Relaxed structures: InAl2PAs2

One point defect at a time was put into InAl2PAs2: In-on-P antisite; As vacancy; Al-on-In antisite. The perfect cell has 30 atoms. Its lattice was held, and the atoms relaxed.

InAl2PAs2 (Cm), relaxed in PBE:
{"group": "Cm", "cell": {"a": 7.109, "b": 12.261, "c": 4.106, "beta": 125.28}, "sites": [["Al", "4b", 0.0049, 0.1644, 0.005], ["As", "4b", 0.2638, 0.3254, 0.2639], ["In", "2a", 0.4898, 0, 0.9895], ["P", "2a", 0.2228, 0, 0.2227]]}

A neutral In-on-P antisite in InAl2PAs2 (Cm), 30-atom cell, relaxed in PBE:
30
Lattice="6.1595 -6.1305 2.9015 -6.1595 -6.1305 -2.9015 8.2127 0 -5.8029" pbc="T T T"
P 2.088 -6.131 -7.387
In 4.133 -6.131 -5.865
Al 8.252 -10.278 -5.782
In 0.043 -6.131 -5.838
Al 8.252 -1.983 -5.782
As 0 -8.284 -4.252
As 4.031 -8.302 -4.332
As 8.231 -8.265 -4.337
As 0 -3.977 -4.252
As 4.031 -3.959 -4.332
As 8.231 -3.996 -4.337
Al 6.119 -8.34 -3.068
Al 6.119 -3.921 -3.068
Al 10.227 -8.102 -2.873
Al 10.227 -4.159 -2.873
Al -2.045 -8.19 -2.828
Al 2.051 -8.156 -2.846
Al -2.045 -4.072 -2.828
Al 2.051 -4.105 -2.846
P -2.074 -6.131 -1.642
P 2.015 -6.131 -1.606
In 6.204 -6.131 -1.625
P 10.32 -6.131 -1.566
As 2.108 -10.084 -1.315
As 2.108 -2.177 -1.315
In -0.053 -6.131 -0.103
In 4.004 -6.131 0.032
In 8.299 -6.131 0.059
As 4.105 -8.267 1.607
As 4.105 -3.994 1.607

A neutral As vacancy in InAl2PAs2 (Cm), 30-atom cell, relaxed in PBE:
29
Lattice="6.1595 -6.1305 2.9015 -6.1595 -6.1305 -2.9015 8.2127 0 -5.8029" pbc="T T T"
P 2.011 -6.069 -7.388
In 4.117 -6.157 -5.834
In -0.079 -6.075 -5.828
Al 8.484 -1.976 -5.586
As 4.113 -8.302 -4.263
As 8.229 -8.263 -4.318
As -0.008 -8.248 -4.288
As 4.104 -3.958 -4.332
As 8.173 -4.021 -4.281
As -0.1 -3.927 -4.175
Al 10.411 -8.227 -3.118
Al -2.045 -8.127 -2.872
Al 2.045 -8.116 -2.871
Al 2.036 -4.133 -2.887
Al 10.299 -4.116 -2.907
Al 6.179 -8.122 -2.845
Al 6.1 -4.126 -2.848
Al -2.2 -3.933 -2.68
P 10.316 -6.205 -1.747
P -2.085 -6.087 -1.614
P 2.139 -6.127 -1.586
P 6.069 -6.134 -1.558
As 2.056 -10.116 -1.402
As 2.075 -2.104 -1.435
In 8.228 -6.106 -0.179
In 0.017 -6.136 -0.142
Al -0.029 -10.219 -0.042
In 4.07 -6.496 0.248
As 4.091 -4.016 1.46

A neutral Al-on-In antisite in InAl2PAs2 (Cm), 30-atom cell, relaxed in PBE:
30
Lattice="6.1595 -6.1305 2.9015 -6.1595 -6.1305 -2.9015 8.2127 0 -5.8029" pbc="T T T"
P 2.055 -6.131 -7.404
In -0.016 -6.131 -5.87
In 4.124 -6.131 -5.857
Al 8.184 -10.259 -5.792
Al 8.184 -2.002 -5.792
As 0.019 -8.255 -4.253
As 4.123 -8.291 -4.286
As 8.185 -8.275 -4.274
As 0.019 -4.006 -4.253
As 4.123 -3.97 -4.286
As 8.185 -3.986 -4.274
Al -2.047 -8.164 -2.868
Al 2.088 -8.136 -2.852
Al 10.27 -8.13 -2.91
Al -2.047 -4.097 -2.868
Al 2.088 -4.125 -2.852
Al 10.27 -4.131 -2.91
Al 6.144 -8.14 -2.838
Al 6.144 -4.121 -2.838
P -2.027 -6.131 -1.604
P 10.23 -6.131 -1.612
P 2.179 -6.131 -1.531
P 6.041 -6.131 -1.526
As 2.05 -10.12 -1.361
As 2.05 -2.141 -1.361
In 0.04 -6.131 -0.06
Al 4.108 -6.131 -0.081
In 8.17 -6.131 -0.053
As 4.101 -8.154 1.437
As 4.101 -4.107 1.437
